Relaxed structures: MgCdO2

One point defect at a time was put into MgCdO2: O vacancy (next to 2 Cd and 4 Mg); O vacancy (next to 4 Cd and 2 Mg); Cd-on-Mg antisite. The perfect cell has 32 atoms. Its lattice was held, and the atoms relaxed.

MgCdO2 (Pmmn), relaxed in SG4 (VASP):
{"group": "Pmmn", "origin": 2, "cell": {"a": 3.121, "b": 4.506, "c": 6.416}, "sites": [["Cd", "2a", 0.25, 0.25, 0.6298], ["Mg", "2a", 0.25, 0.25, 0.1152], ["O", "2b", 0.25, 0.75, 0.1002], ["O", "2b", 0.25, 0.75, 0.6549]]}

A neutral O vacancy (next to 2 Cd and 4 Mg) in MgCdO2 (Pmmn), 32-atom cell, relaxed in HSE06 (our DFT code):
{"group": "Fmm2", "cell": {"a": 8.993, "b": 12.489, "c": 12.81}, "sites": [["Cd", "8b", 0.25, 0.25, 0.0643], ["Cd", "8c", 0, 0.1083, 0.9167], ["Cd", "8c", 0, 0.1301, 0.4375], ["Cd", "8d", 0.2473, 0, 0.0662], ["Mg", "8b", 0.25, 0.25, 0.3089], ["Mg", "8c", 0, 0.1251, 0.1905], ["Mg", "8c", 0, 0.1338, 0.6848], ["Mg", "8d", 0.2297, 0, 0.3107], ["O", "4a", 0, 0, 0.0874], ["O", "4a", 0, 0, 0.3037], ["O", "4a", 0, 0, 0.5882], ["O", "8c", 0, 0.2455, 0.0747], ["O", "8c", 0, 0.2498, 0.7992], ["O", "16e", 0.244, 0.1242, 0.7025], ["O", "16e", 0.2441, 0.1262, 0.4257]]}

A neutral O vacancy (next to 2 Cd and 4 Mg) in MgCdO2 (Pmmn), 32-atom cell, relaxed in PBEsol (our DFT code):
{"group": "Fmm2", "cell": {"a": 8.981, "b": 12.494, "c": 12.807}, "sites": [["Cd", "8b", 0.25, 0.25, 0.0641], ["Cd", "8c", 0, 0.1086, 0.9186], ["Cd", "8c", 0, 0.1296, 0.438], ["Cd", "8d", 0.2477, 0, 0.0657], ["Mg", "8b", 0.25, 0.25, 0.3094], ["Mg", "8c", 0, 0.125, 0.1903], ["Mg", "8c", 0, 0.1337, 0.6849], ["Mg", "8d", 0.2304, 0, 0.3109], ["O", "4a", 0, 0, 0.0866], ["O", "4a", 0, 0, 0.3032], ["O", "4a", 0, 0, 0.5881], ["O", "8c", 0, 0.2444, 0.0739], ["O", "8c", 0, 0.2499, 0.2994], ["O", "16e", 0.2434, 0.124, 0.7024], ["O", "16e", 0.2449, 0.1259, 0.4254]]}

A neutral O vacancy (next to 2 Cd and 4 Mg) in MgCdO2 (Pmmn), 32-atom cell, relaxed in r2SCAN (our DFT code):
{"group": "Fmm2", "cell": {"a": 8.998, "b": 12.48, "c": 12.833}, "sites": [["Cd", "8b", 0.25, 0.25, 0.0639], ["Cd", "8c", 0, 0.1081, 0.9176], ["Cd", "8c", 0, 0.1298, 0.438], ["Cd", "8d", 0.2475, 0, 0.0658], ["Mg", "8b", 0.25, 0.25, 0.309], ["Mg", "8c", 0, 0.125, 0.1907], ["Mg", "8c", 0, 0.1339, 0.6853], ["Mg", "8d", 0.2299, 0, 0.3106], ["O", "4a", 0, 0, 0.0874], ["O", "4a", 0, 0, 0.3034], ["O", "4a", 0, 0, 0.5885], ["O", "8c", 0, 0.2449, 0.0748], ["O", "8c", 0, 0.2498, 0.2991], ["O", "16e", 0.2438, 0.1241, 0.7025], ["O", "16e", 0.2444, 0.1261, 0.4251]]}

A neutral O vacancy (next to 2 Cd and 4 Mg) in MgCdO2 (Pmmn), 32-atom cell, relaxed in SG4 (VASP):
{"group": "Fmm2", "cell": {"a": 9.012, "b": 12.483, "c": 12.833}, "sites": [["Cd", "8b", 0.25, 0.25, 0.0641], ["Cd", "8c", 0, 0.1094, 0.9197], ["Cd", "8c", 0, 0.1294, 0.4382], ["Cd", "8d", 0.2477, 0, 0.0653], ["Mg", "8b", 0.25, 0.25, 0.309], ["Mg", "8c", 0, 0.1249, 0.1908], ["Mg", "8c", 0, 0.1337, 0.6854], ["Mg", "8d", 0.2305, 0, 0.3105], ["O", "4a", 0, 0, 0.0873], ["O", "4a", 0, 0, 0.3025], ["O", "4a", 0, 0, 0.5889], ["O", "8c", 0, 0.244, 0.0746], ["O", "8c", 0, 0.2496, 0.2987], ["O", "16e", 0.2427, 0.124, 0.7029], ["O", "16e", 0.2451, 0.1259, 0.4242]]}

A neutral O vacancy (next to 4 Cd and 2 Mg) in MgCdO2 (Pmmn), 32-atom cell, relaxed in HSE06 (our DFT code):
{"group": "Fmm2", "cell": {"a": 8.993, "b": 12.489, "c": 12.81}, "sites": [["Cd", "8b", 0.25, 0.25, 0.063], ["Cd", "8c", 0, 0.1157, 0.9397], ["Cd", "8c", 0, 0.1241, 0.437], ["Cd", "8d", 0.2328, 0, 0.0645], ["Mg", "8b", 0.25, 0.25, 0.3095], ["Mg", "8c", 0, 0.1223, 0.691], ["Mg", "8c", 0, 0.1365, 0.2007], ["Mg", "8d", 0.2466, 0, 0.3054], ["O", "4a", 0, 0, 0.2914], ["O", "4a", 0, 0, 0.5742], ["O", "4a", 0, 0, 0.7949], ["O", "8c", 0, 0.2435, 0.8053], ["O", "8c", 0, 0.2493, 0.5797], ["O", "16e", 0.2433, 0.1252, 0.1972], ["O", "16e", 0.2452, 0.1257, 0.4207]]}

A neutral O vacancy (next to 4 Cd and 2 Mg) in MgCdO2 (Pmmn), 32-atom cell, relaxed in PBEsol (our DFT code):
{"group": "Fmm2", "cell": {"a": 8.981, "b": 12.494, "c": 12.807}, "sites": [["Cd", "8b", 0.25, 0.25, 0.0622], ["Cd", "8c", 0, 0.1153, 0.9413], ["Cd", "8c", 0, 0.1238, 0.4372], ["Cd", "8d", 0.2325, 0, 0.064], ["Mg", "8b", 0.25, 0.25, 0.3097], ["Mg", "8c", 0, 0.1225, 0.6907], ["Mg", "8c", 0, 0.1358, 0.2001], ["Mg", "8d", 0.2476, 0, 0.3058], ["O", "4a", 0, 0, 0.2912], ["O", "4a", 0, 0, 0.5743], ["O", "4a", 0, 0, 0.7956], ["O", "8c", 0, 0.2434, 0.8057], ["O", "8c", 0, 0.25, 0.5794], ["O", "16e", 0.244, 0.1252, 0.197], ["O", "16e", 0.2455, 0.1254, 0.4206]]}

A neutral O vacancy (next to 4 Cd and 2 Mg) in MgCdO2 (Pmmn), 32-atom cell, relaxed in r2SCAN (our DFT code):
{"group": "Fmm2", "cell": {"a": 8.998, "b": 12.48, "c": 12.833}, "sites": [["Cd", "8b", 0.25, 0.25, 0.0623], ["Cd", "8c", 0, 0.1155, 0.9408], ["Cd", "8c", 0, 0.124, 0.4373], ["Cd", "8d", 0.2326, 0, 0.064], ["Mg", "8b", 0.25, 0.25, 0.3093], ["Mg", "8c", 0, 0.1224, 0.6912], ["Mg", "8c", 0, 0.1362, 0.2007], ["Mg", "8d", 0.2471, 0, 0.3052], ["O", "4a", 0, 0, 0.2913], ["O", "4a", 0, 0, 0.5747], ["O", "4a", 0, 0, 0.7952], ["O", "8c", 0, 0.2436, 0.8054], ["O", "8c", 0, 0.2495, 0.5801], ["O", "16e", 0.2437, 0.1253, 0.1973], ["O", "16e", 0.2455, 0.1256, 0.4201]]}

A neutral O vacancy (next to 4 Cd and 2 Mg) in MgCdO2 (Pmmn), 32-atom cell, relaxed in SG4 (VASP):
{"group": "Fmm2", "cell": {"a": 9.012, "b": 12.483, "c": 12.833}, "sites": [["Cd", "8b", 0.25, 0.25, 0.062], ["Cd", "8c", 0, 0.1158, 0.9412], ["Cd", "8c", 0, 0.1237, 0.4372], ["Cd", "8d", 0.2324, 0, 0.0641], ["Mg", "8b", 0.25, 0.25, 0.3092], ["Mg", "8c", 0, 0.1225, 0.6911], ["Mg", "8c", 0, 0.1357, 0.2004], ["Mg", "8d", 0.2479, 0, 0.3056], ["O", "4a", 0, 0, 0.2907], ["O", "4a", 0, 0, 0.5753], ["O", "4a", 0, 0, 0.7953], ["O", "8c", 0, 0.2435, 0.8052], ["O", "8c", 0, 0.2499, 0.5805], ["O", "16e", 0.244, 0.1253, 0.1977], ["O", "16e", 0.2458, 0.1254, 0.4196]]}

A neutral Cd-on-Mg antisite in MgCdO2 (Pmmn), 32-atom cell, relaxed in HSE06 (our DFT code):
{"group": "Fmm2", "cell": {"a": 8.993, "b": 12.489, "c": 12.81}, "sites": [["Cd", "4a", 0, 0, 0.0603], ["Cd", "4a", 0, 0, 0.3176], ["Cd", "4a", 0, 0, 0.8144], ["Cd", "8c", 0, 0.2497, 0.815], ["Cd", "16e", 0.2482, 0.1258, 0.685], ["Mg", "4a", 0, 0, 0.5579], ["Mg", "8c", 0, 0.2475, 0.5575], ["Mg", "16e", 0.2465, 0.1261, 0.4414], ["O", "8b", 0.25, 0.25, 0.0506], ["O", "8b", 0.25, 0.25, 0.3261], ["O", "8c", 0, 0.1238, 0.6733], ["O", "8c", 0, 0.125, 0.4489], ["O", "8c", 0, 0.1315, 0.9446], ["O", "8c", 0, 0.1336, 0.18], ["O", "8d", 0.2371, 0, 0.5501], ["O", "8d", 0.25, 0, 0.326]]}

A neutral Cd-on-Mg antisite in MgCdO2 (Pmmn), 32-atom cell, relaxed in PBEsol (our DFT code):
{"group": "Fmm2", "cell": {"a": 8.981, "b": 12.494, "c": 12.807}, "sites": [["Cd", "4a", 0, 0, 0.0606], ["Cd", "4a", 0, 0, 0.3168], ["Cd", "4a", 0, 0, 0.8139], ["Cd", "8c", 0, 0.2496, 0.8146], ["Cd", "16e", 0.2484, 0.1256, 0.6854], ["Mg", "4a", 0, 0, 0.558], ["Mg", "8c", 0, 0.2476, 0.5578], ["Mg", "16e", 0.247, 0.1259, 0.4411], ["O", "8b", 0.25, 0.25, 0.0507], ["O", "8b", 0.25, 0.25, 0.3263], ["O", "8c", 0, 0.1238, 0.6731], ["O", "8c", 0, 0.1249, 0.4488], ["O", "8c", 0, 0.1314, 0.9445], ["O", "8c", 0, 0.1337, 0.1799], ["O", "8d", 0.237, 0, 0.5502], ["O", "8d", 0.25, 0, 0.8263]]}

A neutral Cd-on-Mg antisite in MgCdO2 (Pmmn), 32-atom cell, relaxed in r2SCAN (our DFT code):
{"group": "Fmm2", "cell": {"a": 8.998, "b": 12.48, "c": 12.833}, "sites": [["Cd", "4a", 0, 0, 0.0605], ["Cd", "4a", 0, 0, 0.3168], ["Cd", "4a", 0, 0, 0.8142], ["Cd", "8c", 0, 0.2495, 0.8146], ["Cd", "16e", 0.2483, 0.1257, 0.6854], ["Mg", "4a", 0, 0, 0.5576], ["Mg", "8c", 0, 0.2474, 0.5574], ["Mg", "16e", 0.2465, 0.126, 0.4415], ["O", "8b", 0.25, 0.25, 0.0505], ["O", "8b", 0.25, 0.25, 0.3267], ["O", "8c", 0, 0.1237, 0.6727], ["O", "8c", 0, 0.1249, 0.4489], ["O", "8c", 0, 0.1316, 0.9447], ["O", "8c", 0, 0.134, 0.1797], ["O", "8d", 0.2368, 0, 0.55], ["O", "8d", 0.25, 0, 0.8266]]}

A neutral Cd-on-Mg antisite in MgCdO2 (Pmmn), 32-atom cell, relaxed in SG4 (VASP):
{"group": "Fmm2", "cell": {"a": 9.012, "b": 12.483, "c": 12.833}, "sites": [["Cd", "4a", 0, 0, 0.0606], ["Cd", "4a", 0, 0, 0.3165], ["Cd", "4a", 0, 0, 0.8139], ["Cd", "8c", 0, 0.2494, 0.8145], ["Cd", "16e", 0.2483, 0.1256, 0.6856], ["Mg", "4a", 0, 0, 0.5577], ["Mg", "8c", 0, 0.2475, 0.5575], ["Mg", "16e", 0.2466, 0.126, 0.4414], ["O", "8b", 0.25, 0.25, 0.0501], ["O", "8b", 0.25, 0.25, 0.3273], ["O", "8c", 0, 0.1236, 0.672], ["O", "8c", 0, 0.1249, 0.4493], ["O", "8c", 0, 0.1318, 0.9449], ["O", "8c", 0, 0.1345, 0.1793], ["O", "8d", 0.2362, 0, 0.5495], ["O", "8d", 0.25, 0, 0.8273]]}
